Computed properties of BaAgCuZn (R3m)

This crystal was built from BaPtCuZn (R3m) by replacing Pt by Ag.

Structure relaxed by r2SCAN in our DFT code. Relaxed separately: PBEsol (our DFT code).

Computing times, on virtual CPUs of a shared AMD EPYC server
Method | k-points | One run
r2SCAN (our DFT code) | 9×9×9 | 58 s on 1 CPU
PBEsol (our DFT code) | 9×9×9 | 33 s on 1 CPU
HSE06 (our DFT code) | 7×7×7 | 56 s on 4 CPUs
HSEsol (our DFT code) | 7×7×7 | 54 s on 4 CPUs
One run is the wall time to compute the 4-atom cell from scratch, at fixed geometry with those k-points, plus any analysis of its bands, orbitals and charges, which differs between methods.

The plasma energy is the unscreened one, from the bands' slopes on the Fermi surface, which was sampled on a fine grid of its own, and not on the k-mesh. It is not the plasmon's energy, which is shifted by transitions between bands. Among metals that have been measured, Drude fits to optical data mostly come within 10% of such values for simple and noble metals. They are up to about 40% lower for transition metals and their compounds, and lower still for strongly correlated ones. The mean over directions is a root mean square, and can be far from the value in any one direction: here the values in the basal plane and along c differ by a factor of up to 2.0. The resistivity is only the part that phonons cause in a perfect, ordered crystal, by the Boltzmann equation with harmonic phonons and no thermal expansion. In tests, half of 74 compounds measured 1.1 to 2 times r2SCAN's value, or 1.2 to 2.1 times PBEsol's, in part from their defects. A quarter measured more, carbides often several times as much, and a few about a third less than was computed. The mean over directions is the inverse of the mean conductivity, and is near a polycrystal's value.

The crystal is trigonal, R3m (No. 160, hexagonal axes), with a = 4.464 Å, c = 16.970 Å. Its sites are Cu 3a (0, 0, 0.8147); Zn 3a (0, 0, 0.4956); Ba 3a (0, 0, 0.0060); Ag 3a (0, 0, 0.1979).

Property | Method and value
Formation energy (eV/atom) | r2SCAN gives −0.148, PBEsol gives −0.128
Volume per atom (Å³) | r2SCAN gives 24.40, PBEsol gives 23.50
Resistivity from phonons at 300 K (mean over directions), in μΩ cm | r2SCAN gives 24.7, PBEsol gives 23.4
Drude plasma energy (mean over directions), in eV | r2SCAN gives 4.99, PBEsol gives 5.05

It has no band gap in r2SCAN. It has none in HSE06 or HSEsol either. TM in the program VASP has no result, as its relaxation didn't settle in 14 steps.

At 0 K, r2SCAN finds no imaginary vibration in a supercell of 256 atoms.